Crystal record: K2I3Cl (P-1)

This crystal was built from CsCl2 (C2/m) by replacing Cs by K, then replacing 75% of the Cl by I in an ordered pattern.

Method
The geometry is from PBEsol (our DFT code, 420 eV cutoff) under symmetry constraints. Single-point runs followed with the hybrid HSE06 (VASP). Values from the machine-learned potential PET-OMAD-S follow a separate relaxation.

Computing times, on virtual CPUs of a shared AMD EPYC server
Method | k-points | One run
PBEsol (our DFT code) | 4×4×3 | 2 min on 1 CPU
r2SCAN (our DFT code) | 4×4×3 | 61 s on 2 CPUs
MS0 (VASP) | 4×4×3 | not given
HSE06 (VASP) | 2×2×2 | not given
DD-r2SCANH (VASP) | 2×2×2 | not given
PET-OMAD-S | n/a | under 1 s on 1 CPU
One run is the wall time to compute the 12-atom cell from scratch, at fixed geometry with those k-points, plus any analysis of its bands, orbitals and charges, which differs between methods. One run of DD-r2SCANH (VASP) leaves out the run for its permittivity.

Spin-orbit coupling is left out of the properties listed below, though the crystal holds I. The formation energy's elemental references include the I2 molecule.

Structure
data_K2I3Cl
_symmetry_space_group_name_H-M 'P-1'
_symmetry_Int_Tables_number 2
_cell_length_a 6.916
_cell_length_b 6.974
_cell_length_c 11.32
_cell_angle_alpha 96.07
_cell_angle_beta 104.23
_cell_angle_gamma 94.88
loop_
_atom_site_label
_atom_site_fract_x
_atom_site_fract_y
_atom_site_fract_z
I1 0.2753 0.4635 0.6329
I2 0.2054 0.0642 0.3688
I3 0.6881 0.3582 0.1154
Cl1 0.3206 0.7995 0.1036
K1 0.1929 0.5394 0.2806
K2 0.682 0.0142 0.3205

Properties
Property | PBEsol | HSE06 | PET-OMAD-S
Band gap (eV) | 1.73 | 2.51 | n/a
Formation energy (eV/atom) | −1.232 | n/a | −1.188
Volume per atom (Å³) | 43.57 | n/a | 43.45
Bulk modulus (GPa) | 9 | n/a | 9
Long-wavelength refractive index | 2.06 | n/a | n/a

In PBEsol the gap is nearly direct in this ordered cell; the valence edge is mainly I p; the conduction edge is mainly I p. The hybrid DD-r2SCANH in the program VASP disagrees on the band gap, giving 3.32 eV.

Stability
At 0 K, PBEsol finds no imaginary vibration at the zone centre.